Relaxed structures: RhNi4

Biaxial strain was applied to RhNi4 in the (001) plane. Positive strain is tensile. The atoms and the rest of the lattice relaxed, so that the only stress is the imposed one.

RhNi4 (I4/mmm), spin-polarized, relaxed in rVV10 (our DFT code) (doubtful):
{"group": "I4/mmm", "cell": {"a": 2.59, "c": 17.743}, "sites": [["Ni", "4e", 0, 0, 0.2024], ["Ni", "4e", 0, 0, 0.3939], ["Rh", "2a", 0, 0, 0]]}

RhNi4 (I4/mmm), -2% biaxial strain in the (001) plane, spin-polarized, relaxed in PBEsol (VASP) (doubtful):
{"group": "I4/mmm", "cell": {"a": 2.483, "c": 17.785}, "sites": [["Ni", "4e", 0, 0, 0.2023], ["Ni", "4e", 0, 0, 0.3943], ["Rh", "2a", 0, 0, 0]]}

RhNi4 (I4/mmm), -2% biaxial strain in the (001) plane, spin-polarized, relaxed in rVV10 (our DFT code) (doubtful):
{"group": "I4/mmm", "cell": {"a": 2.538, "c": 18.175}, "sites": [["Ni", "4e", 0, 0, 0.2023], ["Ni", "4e", 0, 0, 0.3941], ["Rh", "2a", 0, 0, 0]]}

RhNi4 (I4/mmm), -2% biaxial strain in the (001) plane, spin-polarized, relaxed in r2SCAN (our DFT code) (doubtful):
{"group": "I4/mmm", "cell": {"a": 2.494, "c": 17.913}, "sites": [["Ni", "4e", 0, 0, 0.2024], ["Ni", "4e", 0, 0, 0.3941], ["Rh", "2a", 0, 0, 0]]}

RhNi4 (I4/mmm), -1% biaxial strain in the (001) plane, spin-polarized, relaxed in PBEsol (VASP) (doubtful):
{"group": "I4/mmm", "cell": {"a": 2.508, "c": 17.574}, "sites": [["Ni", "4e", 0, 0, 0.2023], ["Ni", "4e", 0, 0, 0.3943], ["Rh", "2a", 0, 0, 0]]}

RhNi4 (I4/mmm), -1% biaxial strain in the (001) plane, spin-polarized, relaxed in rVV10 (our DFT code) (doubtful):
{"group": "I4/mmm", "cell": {"a": 2.564, "c": 17.961}, "sites": [["Ni", "4e", 0, 0, 0.2024], ["Ni", "4e", 0, 0, 0.394], ["Rh", "2a", 0, 0, 0]]}

RhNi4 (I4/mmm), -1% biaxial strain in the (001) plane, spin-polarized, relaxed in r2SCAN (our DFT code) (doubtful):
{"group": "I4/mmm", "cell": {"a": 2.519, "c": 17.709}, "sites": [["Ni", "4e", 0, 0, 0.2024], ["Ni", "4e", 0, 0, 0.3941], ["Rh", "2a", 0, 0, 0]]}

RhNi4 (I4/mmm), +1% biaxial strain in the (001) plane, spin-polarized, relaxed in PBEsol (VASP) (doubtful):
{"group": "I4/mmm", "cell": {"a": 2.559, "c": 17.133}, "sites": [["Ni", "4e", 0, 0, 0.2025], ["Ni", "4e", 0, 0, 0.3941], ["Rh", "2a", 0, 0, 0]]}

RhNi4 (I4/mmm), +1% biaxial strain in the (001) plane, spin-polarized, relaxed in rVV10 (our DFT code) (doubtful):
{"group": "I4/mmm", "cell": {"a": 2.616, "c": 17.516}, "sites": [["Ni", "4e", 0, 0, 0.2025], ["Ni", "4e", 0, 0, 0.3938], ["Rh", "2a", 0, 0, 0]]}

RhNi4 (I4/mmm), +1% biaxial strain in the (001) plane, spin-polarized, relaxed in r2SCAN (our DFT code) (doubtful):
{"group": "I4/mmm", "cell": {"a": 2.57, "c": 17.293}, "sites": [["Ni", "4e", 0, 0, 0.2025], ["Ni", "4e", 0, 0, 0.394], ["Rh", "2a", 0, 0, 0]]}

RhNi4 (I4/mmm), +2% biaxial strain in the (001) plane, spin-polarized, relaxed in PBEsol (VASP) (doubtful: differences from other cells or methods may come from unequal k-meshes, smearings or other settings):
{"group": "I4/mmm", "cell": {"a": 2.584, "c": 16.899}, "sites": [["Ni", "4e", 0, 0, 0.2025], ["Ni", "4e", 0, 0, 0.3939], ["Rh", "2a", 0, 0, 0]]}

RhNi4 (I4/mmm), +2% biaxial strain in the (001) plane, spin-polarized, relaxed in rVV10 (our DFT code) (doubtful: the k-mesh, or the interpolation on it, may be too coarse):
{"group": "I4/mmm", "cell": {"a": 2.642, "c": 17.279}, "sites": [["Ni", "4e", 0, 0, 0.2026], ["Ni", "4e", 0, 0, 0.3936], ["Rh", "2a", 0, 0, 0]]}

RhNi4 (I4/mmm), +2% biaxial strain in the (001) plane, spin-polarized, relaxed in r2SCAN (our DFT code) (doubtful: differences from other cells or methods may come from unequal k-meshes, smearings or other settings):
{"group": "I4/mmm", "cell": {"a": 2.595, "c": 17.075}, "sites": [["Ni", "4e", 0, 0, 0.2026], ["Ni", "4e", 0, 0, 0.3938], ["Rh", "2a", 0, 0, 0]]}

RhNi4 (I4/mmm), +2% biaxial strain in the (001) plane, other dimensions held, spin-polarized, relaxed in PBEsol (VASP) (doubtful):
{"group": "I4/mmm", "cell": {"a": 2.584, "c": 17.357}, "sites": [["Ni", "4e", 0, 0, 0.2024], ["Ni", "4e", 0, 0, 0.3944], ["Rh", "2a", 0, 0, 0]]}

RhNi4 (I4/mmm), +2% biaxial strain in the (001) plane, other dimensions held, spin-polarized, relaxed in rVV10 (our DFT code) (doubtful):
{"group": "I4/mmm", "cell": {"a": 2.642, "c": 17.743}, "sites": [["Ni", "4e", 0, 0, 0.2024], ["Ni", "4e", 0, 0, 0.3941], ["Rh", "2a", 0, 0, 0]]}

RhNi4 (I4/mmm), +2% biaxial strain in the (001) plane, other dimensions held, spin-polarized, relaxed in r2SCAN (our DFT code) (doubtful):
{"group": "I4/mmm", "cell": {"a": 2.595, "c": 17.504}, "sites": [["Ni", "4e", 0, 0, 0.2024], ["Ni", "4e", 0, 0, 0.3943], ["Rh", "2a", 0, 0, 0]]}
